Relaxed structures: In2GaAs2Sb

In In2GaAs2Sb, every Sb atom was replaced by P or Bi. Each began in the structure of In2GaAs2Sb, and the atoms and the lattice relaxed within its symmetry.

In2GaAs2Sb (Cm), relaxed in r2SCAN:
{"group": "Cm", "cell": {"a": 14.33, "b": 4.308, "c": 6.119, "beta": 115.02}, "sites": [["As", "2a", 0.3357, 0, 0.3119], ["As", "2a", 0.4915, 0.5, 0.0042], ["Ga", "2a", 0.3415, 0.5, 0.1003], ["In", "2a", 0.1687, 0, 0.3955], ["In", "2a", 0.489, 0, 0.7496], ["Sb", "2a", 0.1736, 0.5, 0.6884]]}

In2GaAs2P (Cm), relaxed in r2SCAN:
{"group": "Cm", "cell": {"a": 13.79, "b": 4.16, "c": 5.908, "beta": 115.22}, "sites": [["As", "2a", 0.3324, 0, 0.3574], ["As", "2a", 0.4929, 0.5, 0.9789], ["Ga", "2a", 0.3291, 0.5, 0.5855], ["In", "2a", 0.0015, 0.5, 0.2563], ["In", "2a", 0.1697, 0, 0.9097], ["P", "2a", 0.1744, 0.5, 0.6622]]}

In2GaAs2Bi (Cm), relaxed in PBEsol:
{"group": "Cm", "cell": {"a": 14.426, "b": 4.32, "c": 6.178, "beta": 114.98}, "sites": [["As", "2a", 0.3364, 0, 0.3126], ["As", "2a", 0.4914, 0.5, 0.0031], ["Bi", "2a", 0.1734, 0.5, 0.6906], ["Ga", "2a", 0.3455, 0.5, 0.1091], ["In", "2a", 0.1684, 0, 0.3854], ["In", "2a", 0.485, 0, 0.7493]]}

In2GaAs2Bi (Cm), held on the lattice of In2GaAs2Sb, relaxed in r2SCAN:
{"group": "Cm", "cell": {"a": 14.334, "b": 4.311, "c": 6.117, "beta": 115.01}, "sites": [["As", "2a", 0.3364, 0, 0.3116], ["As", "2a", 0.491, 0.5, 0.003], ["Bi", "2a", 0.1733, 0.5, 0.6902], ["Ga", "2a", 0.3453, 0.5, 0.1088], ["In", "2a", 0.1686, 0, 0.3864], ["In", "2a", 0.4853, 0, 0.75]]}

In2GaAs2Bi (Cm), held on the lattice of In2GaAs2Sb, relaxed in PBEsol:
{"group": "Cm", "cell": {"a": 14.276, "b": 4.297, "c": 6.089, "beta": 115.0}, "sites": [["As", "2a", 0.3363, 0, 0.311], ["As", "2a", 0.4913, 0.5, 0.0027], ["Bi", "2a", 0.1733, 0.5, 0.6908], ["Ga", "2a", 0.3456, 0.5, 0.1099], ["In", "2a", 0.1686, 0, 0.3859], ["In", "2a", 0.4848, 0, 0.7495]]}
